Relaxed structures: Ti6Ni7

Films of Ti6Ni7 with (10-11) faces were cut to different thicknesses. Each has the bulk's composition, and bare surfaces. The in-plane lattice was held at the bulk's, and all atoms relaxed.

Ti6Ni7 (R-3m), relaxed in r2SCAN+rVV10:
{"group": "R-3m", "cell": {"a": 4.742, "c": 25.752}, "sites": [["Ni", "3a", 0, 0, 0], ["Ni", "18h", 0.0027, 0.5014, 0.5899], ["Ti", "6c", 0, 0, 0.1664], ["Ti", "6c", 0, 0, 0.3408], ["Ti", "6c", 0, 0, 0.4495]]}

The (10-11) surface of Ti6Ni7 (R-3m), 4.0 Å film, relaxed in r2SCAN:
13
Lattice="4.7546 0 0 -2.3773 8.7223 0 0 0 16.6429" pbc="T T F"
Ni 2.377 2.579 6.613
Ti 0 3.483 6.66
Ti 0 0.677 7.124
Ti 2.377 4.927 7.657
Ni -1.198 7.253 8.051
Ni 1.198 7.253 8.051
Ni 2.377 0.655 8.321
Ni 1.18 2.779 8.592
Ni 3.575 2.779 8.592
Ti 0 5.104 8.986
Ti 0 0.633 9.519
Ti 2.377 6.548 9.983
Ni 0 7.453 10.03

The (10-11) surface of Ti6Ni7 (R-3m), 4.0 Å film, relaxed in PBEsol:
13
Lattice="4.7357 0 0 -2.3678 8.6423 0 0 0 16.6429" pbc="T T F"
Ni 2.368 2.507 6.641
Ti 0 3.484 6.688
Ti 0 0.724 7.125
Ti 2.368 4.858 7.685
Ni -1.197 7.193 8.022
Ni 1.197 7.193 8.022
Ni 2.368 0.649 8.321
Ni 1.171 2.747 8.621
Ni 3.565 2.747 8.621
Ti 0 5.082 8.958
Ti 0 0.574 9.518
Ti 2.368 6.456 9.955
Ni 0 7.433 10.002

The (10-11) surface of Ti6Ni7 (R-3m), 4.0 Å film, relaxed in r2SCAN+rVV10:
13
Lattice="4.7418 0 0 -2.3709 8.6936 0 0 0 16.6429" pbc="T T F"
Ni 2.371 2.55 6.619
Ti 0 3.477 6.657
Ti 0 0.678 7.12
Ti 2.371 4.912 7.654
Ni -1.194 7.227 8.049
Ni 1.194 7.227 8.049
Ni 2.371 0.653 8.321
Ni 1.177 2.771 8.594
Ni 3.565 2.771 8.594
Ti 0 5.087 8.989
Ti 0 0.628 9.523
Ti 2.371 6.522 9.986
Ni 0 7.449 10.024

The (10-11) surface of Ti6Ni7 (R-3m), 8.1 Å film, spin-polarized, relaxed in r2SCAN:
26
Lattice="4.7546 0 0 -2.3773 8.7223 0 0 0 20.6925" pbc="T T F"
Ni 2.377 2.576 6.637
Ti 0 3.534 6.631
Ti 0 0.7 7.118
Ti 2.377 4.974 7.673
Ni -1.203 7.272 8.034
Ni 1.203 7.272 8.034
Ni 2.377 0.671 8.283
Ni 1.186 2.731 8.643
Ni 3.568 2.731 8.643
Ti 0 5.152 8.988
Ti 0 0.606 9.731
Ni 0 7.658 10
Ti 2.377 6.613 10.158
Ti 2.377 4.074 10.535
Ni 0 3.028 10.693
Ti 2.377 1.358 10.962
Ti 0 5.535 11.705
Ni -1.186 7.956 12.05
Ni 1.186 7.956 12.05
Ni 0 1.294 12.41
Ni 1.203 3.414 12.658
Ni 3.551 3.414 12.658
Ti 2.377 5.712 13.02
Ti 2.377 1.264 13.574
Ti 0 7.153 14.061
Ni 2.377 8.11 14.055

The (10-11) surface of Ti6Ni7 (R-3m), 8.1 Å film, spin-polarized, relaxed in PBEsol:
26
Lattice="4.7357 0 0 -2.3678 8.6423 0 0 0 20.6925" pbc="T T F"
Ni 2.368 2.544 6.644
Ti 0 3.513 6.676
Ti 0 0.695 7.164
Ti 2.368 4.919 7.68
Ni -1.203 7.203 8.042
Ni 1.203 7.203 8.042
Ni 2.368 0.656 8.278
Ni 1.177 2.702 8.645
Ni 3.559 2.702 8.645
Ti 0 5.111 8.989
Ti 0 0.573 9.787
Ni 0 7.591 10.006
Ti 2.368 6.541 10.164
Ti 2.368 4.047 10.529
Ni 0 2.997 10.687
Ti 2.368 1.373 10.906
Ti 0 5.477 11.704
Ni -1.177 7.887 12.048
Ni 1.177 7.887 12.048
Ni 0 1.29 12.415
Ni 1.203 3.386 12.651
Ni 3.533 3.386 12.651
Ti 2.368 5.669 13.012
Ti 2.368 1.251 13.528
Ti 0 7.075 14.016
Ni 2.368 8.044 14.048

The (10-11) surface of Ti6Ni7 (R-3m), 8.1 Å film, spin-polarized, relaxed in r2SCAN+rVV10:
26
Lattice="4.7418 0 0 -2.3709 8.6936 0 0 0 20.6925" pbc="T T F"
Ni 2.371 2.556 6.646
Ti 0 3.524 6.631
Ti 0 0.698 7.119
Ti 2.371 4.955 7.673
Ni -1.199 7.245 8.035
Ni 1.199 7.245 8.035
Ni 2.371 0.665 8.288
Ni 1.183 2.721 8.649
Ni 3.559 2.721 8.649
Ti 0 5.132 8.992
Ti 0 0.6 9.734
Ni 0 7.633 9.999
Ti 2.371 6.591 10.158
Ti 2.371 4.061 10.535
Ni 0 3.018 10.694
Ti 2.371 1.358 10.958
Ti 0 5.519 11.701
Ni -1.183 7.93 12.043
Ni 1.183 7.93 12.043
Ni 0 1.293 12.405
Ni 1.199 3.406 12.658
Ni 3.543 3.406 12.658
Ti 2.371 5.696 13.02
Ti 2.371 1.26 13.573
Ni 2.371 8.095 14.047
Ti 0 7.127 14.061

The (10-11) surface of Ti6Ni7 (R-3m), 12.1 Å film, relaxed in r2SCAN:
39
Lattice="4.7546 0 0 -2.3773 8.7223 0 0 0 24.7421" pbc="T T F"
Ni 2.377 2.593 6.629
Ti 0 3.534 6.681
Ti 0 0.674 7.082
Ti 2.377 4.999 7.658
Ni -1.203 7.302 8.016
Ni 1.203 7.302 8.016
Ni 2.377 0.683 8.24
Ni 1.185 2.732 8.639
Ni 3.57 2.732 8.639
Ti 0 5.193 8.994
Ti 0 0.652 9.705
Ni 0 7.7 9.991
Ti 2.377 6.632 10.133
Ti 2.377 4.067 10.496
Ni 0 3.064 10.696
Ti 2.377 1.304 10.973
Ti 0 5.585 11.719
Ni -1.193 7.971 12.047
Ni 1.193 7.971 12.047
Ni 0 1.31 12.371
Ni 1.184 3.371 12.695
Ni 3.57 3.371 12.695
Ti 2.377 5.757 13.023
Ti 2.377 1.315 13.769
Ni 2.377 8.278 14.046
Ti 0 7.275 14.246
Ti 0 4.709 14.609
Ni 2.377 3.642 14.751
Ti 0 1.967 15.038
Ti 2.377 6.148 15.748
Ni -1.193 8.61 16.103
Ni 1.193 8.61 16.103
Ni 2.377 1.936 16.502
Ni 1.174 4.039 16.726
Ni 3.581 4.039 16.726
Ti 0 6.342 17.084
Ti 0 1.945 17.661
Ni 2.377 0.026 18.113
Ti 2.377 7.808 18.061

The (10-11) surface of Ti6Ni7 (R-3m), 12.1 Å film, relaxed in PBEsol:
39
Lattice="4.7357 0 0 -2.3678 8.6423 0 0 0 24.7421" pbc="T T F"
Ni 2.368 2.559 6.651
Ti 0 3.534 6.707
Ti 0 0.701 7.141
Ti 2.368 4.935 7.679
Ni -1.2 7.219 8.026
Ni 1.2 7.219 8.026
Ni 2.368 0.667 8.265
Ni 1.177 2.704 8.659
Ni 3.558 2.704 8.659
Ti 0 5.143 9.005
Ti 0 0.602 9.751
Ni 0 7.623 10.003
Ti 2.368 6.554 10.143
Ti 2.368 4.035 10.504
Ni 0 3.036 10.701
Ti 2.368 1.326 10.967
Ti 0 5.524 11.72
Ni -1.185 7.891 12.044
Ni 1.185 7.891 12.044
Ni 0 1.297 12.371
Ni 1.183 3.346 12.698
Ni 3.553 3.346 12.698
Ti 2.368 5.713 13.022
Ti 2.368 1.269 13.776
Ni 2.368 8.202 14.042
Ti 0 7.202 14.238
Ti 0 4.684 14.599
Ni 2.368 3.614 14.739
Ti 0 1.993 14.991
Ti 2.368 6.095 15.737
Ni -1.19 8.534 16.083
Ni 1.19 8.534 16.083
Ni 2.368 1.928 16.478
Ni 1.168 4.018 16.716
Ni 3.568 4.018 16.716
Ti 0 6.303 17.064
Ti 0 1.894 17.602
Ti 2.368 7.704 18.035
Ni 2.368 0.036 18.091

The (10-11) surface of Ti6Ni7 (R-3m), 12.1 Å film, relaxed in r2SCAN+rVV10:
39
Lattice="4.7418 0 0 -2.3709 8.6936 0 0 0 24.7421" pbc="T T F"
Ni 2.371 2.57 6.644
Ti 0 3.527 6.681
Ti 0 0.681 7.087
Ti 2.371 4.981 7.665
Ni -1.2 7.276 8.024
Ni 1.2 7.276 8.024
Ni 2.371 0.678 8.256
Ni 1.181 2.724 8.649
Ni 3.561 2.724 8.649
Ti 0 5.173 9.003
Ti 0 0.643 9.712
Ni 0 7.673 9.997
Ti 2.371 6.61 10.14
Ti 2.371 4.055 10.502
Ni 0 3.051 10.701
Ti 2.371 1.309 10.973
Ti 0 5.564 11.72
Ni -1.189 7.945 12.046
Ni 1.189 7.945 12.046
Ni 0 1.305 12.371
Ni 1.182 3.359 12.696
Ni 3.56 3.359 12.696
Ti 2.371 5.74 13.022
Ti 2.371 1.301 13.769
Ni 2.371 8.253 14.042
Ti 0 7.249 14.24
Ti 0 4.694 14.602
Ni 2.371 3.631 14.745
Ti 0 1.968 15.03
Ti 2.371 6.13 15.739
Ni -1.19 8.58 16.093
Ni 1.19 8.58 16.093
Ni 2.371 1.932 16.486
Ni 1.171 4.028 16.719
Ni 3.571 4.028 16.719
Ti 0 6.323 17.077
Ti 0 1.929 17.655
Ni 2.371 0.041 18.098
Ti 2.371 7.777 18.061
